Relaxed structures: NbSe2

Hydrostatic pressure was applied to NbSe2. The atoms and the lattice relaxed at each pressure.

NbSe2 (P63/mmc), relaxed in PBE+D3(BJ) (VASP):
{"group": "P6_3/mmc", "cell": {"a": 3.424, "c": 12.168}, "sites": [["Nb", "2b", 0, 0, 0.25], ["Se", "4f", "1/3", "2/3", 0.1121]]}

NbSe2 (P63/mmc), relaxed in r2SCAN+rVV10 (VASP):
{"group": "P6_3/mmc", "cell": {"a": 3.479, "c": 12.681}, "sites": [["Nb", "2b", 0, 0, 0.25], ["Se", "4f", "1/3", "2/3", 0.1185]]}

NbSe2 (P63/mmc), at 1 GPa, relaxed in PBE+D3(BJ) (VASP):
{"group": "P6_3/mmc", "cell": {"a": 3.41, "c": 12.04}, "sites": [["Nb", "2b", 0, 0, 0.25], ["Se", "4f", "1/3", "2/3", 0.1105]]}

NbSe2 (P63/mmc), at 1 GPa, relaxed in r2SCAN+rVV10 (VASP):
{"group": "P6_3/mmc", "cell": {"a": 3.467, "c": 12.449}, "sites": [["Nb", "2b", 0, 0, 0.25], ["Se", "4f", "1/3", "2/3", 0.1161]]}

NbSe2 (P63/mmc), at 2 GPa, relaxed in PBE+D3(BJ) (VASP):
{"group": "P6_3/mmc", "cell": {"a": 3.396, "c": 11.94}, "sites": [["Nb", "2b", 0, 0, 0.25], ["Se", "4f", "1/3", "2/3", 0.1092]]}

NbSe2 (P63/mmc), at 2 GPa, relaxed in r2SCAN+rVV10 (VASP):
{"group": "P6_3/mmc", "cell": {"a": 3.455, "c": 12.288}, "sites": [["Nb", "2b", 0, 0, 0.25], ["Se", "4f", "1/3", "2/3", 0.1144]]}

NbSe2 (P63/mmc), at 3 GPa, relaxed in PBE+D3(BJ) (VASP):
{"group": "P6_3/mmc", "cell": {"a": 3.383, "c": 11.855}, "sites": [["Nb", "2b", 0, 0, 0.25], ["Se", "4f", "1/3", "2/3", 0.1081]]}

NbSe2 (P63/mmc), at 3 GPa, relaxed in r2SCAN+rVV10 (VASP):
{"group": "P6_3/mmc", "cell": {"a": 3.444, "c": 12.162}, "sites": [["Nb", "2b", 0, 0, 0.25], ["Se", "4f", "1/3", "2/3", 0.1129]]}
